Relaxed structures: ScTaO4

Films of ScTaO4 with (010) faces were cut to different thicknesses. Each has the bulk's composition, and bare surfaces. Indices refer to the conventional cell of the ordered crystal (P2/c). The in-plane lattice was held at the bulk's, and all atoms relaxed.

The (010) surface of ScTaO4 (P2/c), 5.7 Å film, relaxed in r2SCAN:
12
Lattice="5.1106 -0.0009 0 -0.1192 4.8055 0 0 0 17.3675" pbc="T T F"
O 4.824 1.149 6.474
O 2.722 3.656 6.474
Sc 1.218 2.403 7.127
Ta 3.833 -0.001 7.542
O 2.312 1.103 8.13
O 0.124 3.702 8.13
O 4.867 1.103 9.238
O 2.679 3.701 9.238
Ta 1.278 0 9.826
Sc 3.773 2.402 10.241
O 2.269 1.149 10.894
O 0.167 3.656 10.894

The (010) surface of ScTaO4 (P2/c), 5.7 Å film, relaxed in PBEsol:
12
Lattice="5.0935 0 0 -0.118 4.7959 0 0 0 17.3675" pbc="T T F"
O 4.812 1.153 6.477
O 2.71 3.643 6.477
Sc 1.214 2.398 7.132
Ta 3.82 0 7.548
O 2.297 1.101 8.135
O 0.132 3.695 8.135
O 4.844 1.101 9.233
O 2.678 3.695 9.233
Ta 1.273 0 9.82
Sc 3.761 2.398 10.235
O 2.265 1.153 10.89
O 0.163 3.643 10.89

The (010) surface of ScTaO4 (P2/c), 5.7 Å film, relaxed in r2SCAN+D3(BJ):
12
Lattice="5.0969 -0.0008 0 -0.1189 4.7967 0 0 0 17.3675" pbc="T T F"
O 4.812 1.147 6.47
O 2.714 3.649 6.47
Sc 1.215 2.398 7.126
Ta 3.823 -0.001 7.541
O 2.306 1.103 8.133
O 0.124 3.694 8.133
O 4.854 1.102 9.234
O 2.672 3.693 9.234
Ta 1.274 0 9.826
Sc 3.763 2.398 10.242
O 2.264 1.147 10.898
O 0.166 3.649 10.898

The (010) surface of ScTaO4 (P2/c), 11.3 Å film, relaxed in r2SCAN:
24
Lattice="5.1106 -0.0009 0 -0.1192 4.8055 0 0 0 23.0378" pbc="T T F"
O 4.799 1.159 6.484
O 2.748 3.645 6.484
Sc 1.218 2.403 7.069
Ta 3.833 -0.001 7.574
O 2.25 1.079 8.1
O 0.186 3.726 8.1
O 4.79 1.057 9.268
O 2.757 3.747 9.268
Ta 1.278 0 9.723
Sc 3.773 2.402 10.478
O 2.051 1.265 10.882
O 0.385 3.54 10.882
O 4.606 1.264 12.156
O 2.94 3.54 12.156
Sc 1.218 2.403 12.56
Ta 3.833 -0.001 13.314
O 2.235 1.058 13.77
O 0.202 3.747 13.77
O 4.805 1.079 14.938
O 2.742 3.725 14.938
Ta 1.278 0 15.464
Sc 3.773 2.402 15.969
O 2.243 1.16 16.553
O 0.193 3.645 16.553

The (010) surface of ScTaO4 (P2/c), 11.3 Å film, relaxed in PBEsol:
24
Lattice="5.0935 0 0 -0.118 4.7959 0 0 0 23.0378" pbc="T T F"
O 4.789 1.162 6.496
O 2.733 3.634 6.496
Sc 1.214 2.398 7.089
Ta 3.82 0 7.587
O 2.239 1.078 8.115
O 0.189 3.718 8.115
O 4.77 1.058 9.273
O 2.752 3.738 9.273
Ta 1.273 0 9.731
Sc 3.761 2.398 10.482
O 2.047 1.267 10.891
O 0.381 3.529 10.891
O 4.594 1.267 12.147
O 2.928 3.529 12.147
Sc 1.214 2.398 12.556
Ta 3.82 0 13.307
O 2.223 1.058 13.765
O 0.206 3.738 13.765
O 4.786 1.078 14.923
O 2.736 3.718 14.923
Ta 1.273 0 15.451
Sc 3.761 2.398 15.949
O 2.243 1.162 16.541
O 0.186 3.634 16.541

The (010) surface of ScTaO4 (P2/c), 11.3 Å film, relaxed in r2SCAN+D3(BJ):
24
Lattice="5.0969 -0.0008 0 -0.1189 4.7967 0 0 0 23.0378" pbc="T T F"
O 4.788 1.157 6.488
O 2.739 3.639 6.488
Sc 1.215 2.398 7.078
Ta 3.823 -0.001 7.581
O 2.246 1.08 8.112
O 0.184 3.716 8.112
O 4.778 1.058 9.27
O 2.748 3.737 9.27
Ta 1.274 0 9.732
Sc 3.763 2.398 10.478
O 2.048 1.262 10.89
O 0.381 3.535 10.89
O 4.597 1.261 12.148
O 2.93 3.534 12.148
Sc 1.215 2.398 12.56
Ta 3.823 -0.001 13.306
O 2.23 1.058 13.768
O 0.2 3.738 13.768
O 4.794 1.08 14.926
O 2.732 3.716 14.926
Ta 1.274 0 15.457
Sc 3.763 2.398 15.96
O 2.239 1.157 16.55
O 0.19 3.639 16.55

The (010) surface of ScTaO4 (P2/c), 17.0 Å film, relaxed in r2SCAN:
36
Lattice="5.1106 -0.0009 0 -0.1192 4.8055 0 0 0 28.7082" pbc="T T F"
O 4.797 1.16 6.476
O 2.75 3.644 6.476
Sc 1.218 2.403 7.057
Ta 3.833 -0.001 7.567
O 2.247 1.078 8.088
O 0.189 3.728 8.088
O 4.787 1.058 9.262
O 2.76 3.747 9.262
Ta 1.278 0 9.709
Sc 3.773 2.402 10.481
O 2.049 1.266 10.869
O 0.387 3.539 10.869
O 4.599 1.268 12.163
O 2.948 3.536 12.163
Sc 1.218 2.403 12.531
Ta 3.833 -0.001 13.336
O 2.204 1.047 13.752
O 0.233 3.758 13.752
O 4.759 1.046 14.956
O 2.788 3.758 14.956
Ta 1.278 0 15.372
Sc 3.773 2.402 16.177
O 2.044 1.268 16.545
O 0.392 3.537 16.545
O 4.604 1.265 17.839
O 2.942 3.539 17.839
Sc 1.218 2.403 18.227
Ta 3.833 -0.001 18.999
O 2.232 1.058 19.447
O 0.204 3.747 19.447
O 4.802 1.077 20.62
O 2.744 3.727 20.62
Ta 1.278 0 21.141
Sc 3.773 2.402 21.651
O 2.242 1.161 22.232
O 0.194 3.645 22.232

The (010) surface of ScTaO4 (P2/c), 17.0 Å film, relaxed in PBEsol:
36
Lattice="5.0935 0 0 -0.118 4.7959 0 0 0 28.7082" pbc="T T F"
O 4.788 1.163 6.498
O 2.735 3.633 6.498
Sc 1.214 2.398 7.087
Ta 3.82 0 7.589
O 2.237 1.076 8.113
O 0.192 3.72 8.113
O 4.767 1.058 9.277
O 2.755 3.738 9.277
Ta 1.273 0 9.726
Sc 3.761 2.398 10.495
O 2.045 1.268 10.887
O 0.383 3.528 10.887
O 4.587 1.27 12.164
O 2.935 3.526 12.164
Sc 1.214 2.398 12.537
Ta 3.82 0 13.338
O 2.193 1.047 13.755
O 0.236 3.749 13.755
O 4.74 1.047 14.953
O 2.783 3.749 14.953
Ta 1.273 0 15.37
Sc 3.761 2.398 16.172
O 2.04 1.27 16.544
O 0.389 3.526 16.544
O 4.592 1.268 17.821
O 2.93 3.528 17.821
Sc 1.214 2.398 18.213
Ta 3.82 0 18.983
O 2.22 1.058 19.431
O 0.209 3.738 19.431
O 4.783 1.076 20.596
O 2.739 3.72 20.596
Ta 1.273 0 21.119
Sc 3.761 2.398 21.622
O 2.241 1.163 22.211
O 0.188 3.633 22.211

The (010) surface of ScTaO4 (P2/c), 17.0 Å film, relaxed in r2SCAN+D3(BJ):
36
Lattice="5.0969 -0.0008 0 -0.1189 4.7967 0 0 0 28.7082" pbc="T T F"
O 4.786 1.157 6.49
O 2.74 3.638 6.49
Sc 1.215 2.398 7.076
Ta 3.823 -0.001 7.583
O 2.243 1.079 8.11
O 0.187 3.718 8.11
O 4.776 1.058 9.273
O 2.751 3.737 9.273
Ta 1.274 0 9.727
Sc 3.763 2.398 10.49
O 2.046 1.262 10.887
O 0.383 3.534 10.887
O 4.59 1.265 12.163
O 2.937 3.531 12.163
Sc 1.215 2.398 12.541
Ta 3.823 -0.001 13.335
O 2.2 1.048 13.758
O 0.23 3.748 13.758
O 4.748 1.048 14.95
O 2.778 3.748 14.95
Ta 1.274 0 15.373
Sc 3.763 2.398 16.167
O 2.041 1.265 16.545
O 0.388 3.531 16.545
O 4.595 1.262 17.821
O 2.932 3.533 17.821
Sc 1.215 2.398 18.219
Ta 3.823 -0.001 18.981
O 2.227 1.059 19.435
O 0.202 3.738 19.435
O 4.791 1.078 20.598
O 2.735 3.717 20.598
Ta 1.274 0 21.125
Sc 3.763 2.398 21.632
O 2.238 1.158 22.219
O 0.192 3.638 22.219
